Relaxed structures: HfTaNbC3

One point defect at a time was put into HfTaNbC3: Nb vacancy; Ta vacancy; C interstitial. The perfect cell has 24 atoms. Its lattice was held, and the atoms relaxed.

A neutral Nb vacancy in HfTaNbC3 (P3m1), 24-atom cell, relaxed in PBE (GPAW):
{"group": "P3m1", "cell": {"a": 6.415, "c": 7.841}, "sites": [["C", "1a", 0, 0, 0.1573], ["C", "1b", "1/3", "2/3", 0.5088], ["C", "1c", "2/3", "1/3", 0.8326], ["C", "3d", 0.0011, 0.5006, 0.1581], ["C", "3d", 0.1699, 0.3399, 0.8392], ["C", "3d", 0.3447, 0.1723, 0.5054], ["Hf", "1c", "2/3", "1/3", 0.3262], ["Hf", "3d", 0.1648, 0.3297, 0.3416], ["Nb", "3d", 0.5024, 0.0048, 0.6671], ["Ta", "1b", "1/3", "2/3", 0.0026], ["Ta", "3d", 0.3264, 0.1632, 0.9888]]}

A neutral Ta vacancy in HfTaNbC3 (P3m1), 24-atom cell, relaxed in PBE (GPAW):
{"group": "P3m1", "cell": {"a": 6.415, "c": 7.841}, "sites": [["C", "1a", 0, 0, 0.1563], ["C", "1b", "1/3", "2/3", 0.5087], ["C", "1c", "2/3", "1/3", 0.8365], ["C", "3d", 0.1633, 0.3266, 0.8299], ["C", "3d", 0.3313, 0.1656, 0.5076], ["C", "3d", 0.5059, 0.0118, 0.1613], ["Hf", "1c", "2/3", "1/3", 0.3414], ["Hf", "3d", 0.1688, 0.3376, 0.3256], ["Nb", "1a", 0, 0, 0.6619], ["Nb", "3d", 0.007, 0.5035, 0.6775], ["Ta", "3d", 0.3373, 0.1686, 0.9985]]}

A neutral C interstitial in HfTaNbC3 (P3m1), 24-atom cell, relaxed in PBE (GPAW):
25
Lattice="6.4155 0 0 -3.2077 5.5559 0 0 0 7.8409" pbc="T T T"
C 0.066 1.814 1.082
C 3.308 1.845 1.174
C -1.548 4.547 1.174
C 1.649 4.604 1.222
Hf 1.849 0.784 2.369
Hf 4.913 0.927 2.568
Hf 0.049 3.616 2.568
Hf 3.24 3.685 2.576
C 0.412 1.614 3.62
C 0.187 0.147 3.914
C 1.569 2.543 3.914
C 0.083 5.508 3.898
C 4.733 2.823 3.978
Nb 3.283 1.811 5.216
Nb -1.531 4.585 5.216
Nb 1.627 4.617 5.232
Nb -0.076 1.896 5.528
C 1.64 0.905 6.504
C 4.817 0.869 6.548
C 0.053 3.728 6.548
C 3.239 3.686 6.497
Ta 0.068 5.517 7.707
Ta -1.603 2.778 7.795
Ta 1.639 2.781 7.774
Ta 3.223 5.524 7.774
